Relaxed structures: Zn3PAs

In Zn3PAs at 16 GPa, every As atom was replaced by Sb or Bi. Each began in the structure of Zn3PAs, and the atoms and the lattice relaxed at 16 GPa within its symmetry.

Zn3PAs (Cmme), at 16 GPa, relaxed in PBEsol (VASP):
{"group": "Cmme", "cell": {"a": 7.323, "b": 7.991, "c": 5.506}, "sites": [["As", "4e", 0.25, 0.25, 0], ["P", "4d", 0, 0, 0.5], ["Zn", "4g", 0, 0.25, 0.296], ["Zn", "8l", 0.25, 0, 0.2429]]}

Zn3PAs (Cmme), at 16 GPa, relaxed in LDA (SIESTA):
{"group": "Cmme", "cell": {"a": 7.145, "b": 8.095, "c": 5.504}, "sites": [["As", "4e", 0.25, 0.25, 0], ["P", "4d", 0, 0, 0.5], ["Zn", "4g", 0, 0.25, 0.3112], ["Zn", "8l", 0.25, 0, 0.2369]]}

Zn3PSb (Cmme), at 16 GPa, relaxed in PBEsol (VASP):
{"group": "Cmme", "cell": {"a": 6.613, "b": 9.434, "c": 5.354}, "sites": [["P", "4d", 0, 0, 0.5], ["Sb", "4e", 0.25, 0.25, 0], ["Zn", "4g", 0, 0.25, 0.5013], ["Zn", "8l", 0.25, 0, 0.217]]}

Zn3PSb (Cmme), at 16 GPa, relaxed in LDA (SIESTA):
{"group": "Cmme", "cell": {"a": 6.493, "b": 9.373, "c": 5.396}, "sites": [["P", "4d", 0, 0, 0.5], ["Sb", "4e", 0.25, 0.25, 0], ["Zn", "4g", 0, 0.25, 0.4999], ["Zn", "8l", 0.25, 0, 0.2165]]}

Zn3PBi (Pmmm), at 16 GPa, relaxed in PBEsol (VASP):
{"group": "Pmmm", "cell": {"a": 3.358, "b": 4.852, "c": 5.3}, "sites": [["Bi", "1a", 0, 0, 0], ["P", "1h", 0.5, 0.5, 0.5], ["Zn", "1d", 0.5, 0, 0.5], ["Zn", "2r", 0, 0.5, 0.2197]]}

Zn3PBi (Pmmm), at 16 GPa, relaxed in r2SCAN (VASP):
{"group": "Pmmm", "cell": {"a": 3.409, "b": 4.896, "c": 5.283}, "sites": [["Bi", "1a", 0, 0, 0], ["P", "1h", 0.5, 0.5, 0.5], ["Zn", "1d", 0.5, 0, 0.5], ["Zn", "2r", 0, 0.5, 0.2211]]}

Zn3PBi (Pmmm), at 16 GPa, relaxed in LDA (SIESTA):
{"group": "Pmmm", "cell": {"a": 3.311, "b": 4.817, "c": 5.332}, "sites": [["Bi", "1a", 0, 0, 0], ["P", "1h", 0.5, 0.5, 0.5], ["Zn", "1d", 0.5, 0, 0.5], ["Zn", "2r", 0, 0.5, 0.2195]]}
